Crystal record: Lu4CSeS (Imma)

Lu4CSeS was modelled from Y4CS2 (Cmmm) by replacing 50% of the S by Se in an ordered pattern, then replacing Y by Lu.

Method
The geometry is from PBEsol (VASP, 520 eV cutoff) under symmetry constraints. Single-point runs followed with MS-B86bl (VASP). Values from the machine-learned potential PET-MAD-S 1.6 and r2SCAN (VASP) follow a separate relaxation.

Computing times, on virtual CPUs of a shared Intel Xeon server
Method | k-points | One run
PBEsol (VASP) | 5×5×5 | 2.8 min on 16 CPUs
MS-B86bl (VASP) | 5×5×5 | 4 min on 16 CPUs
r2SCAN (VASP) | 5×5×5 | 4.6 min on 16 CPUs
PET-MAD-S 1.6 | n/a | under 1 s on 1 CPU
One run is the wall time to compute the 14-atom cell from scratch, at fixed geometry with those k-points, plus any analysis of its bands, orbitals and charges, which differs between methods.

The formation energy's elemental references include diamond-cubic C and the S8 molecule. MS-B86bl is a meta-GGA “made simple”, meant for molecules on metals. The density of states is a broadened average over interpolated bands, and can be 20% or more from the value at the Fermi level itself.

Structure
Orthorhombic, Imma (No. 74), with a = 7.362 Å, b = 10.643 Å, c = 7.561 Å
C 4c (1/4, 1/4, 1/4)
Se 4b (0, 0, 1/2)
S 4a (0, 0, 0)
Lu 4e (0, 1/4, 0.464), 4e (0, 1/4, 0.031), 8g (1/4, 0.0265, 1/4)

Stability
At 0 K, PET-MAD-S 1.6 finds no imaginary vibration at the zone centre.

Properties
Property | Method and value
Formation energy (eV/atom) | PBEsol gives −1.174, PET-MAD-S 1.6 gives −1.313
Volume per atom (Å³) | PBEsol gives 21.16, PET-MAD-S 1.6 gives 21.75, r2SCAN gives 21.80
Bulk modulus (GPa) | PET-MAD-S 1.6 gives 86
Density of states within 0.4 eV of E_F (states/eV per atom) | PBEsol gives 0.48, MS-B86bl gives 0.43, r2SCAN gives 0.41

It has no band gap in PBEsol, and the states at the Fermi level are mainly Lu d.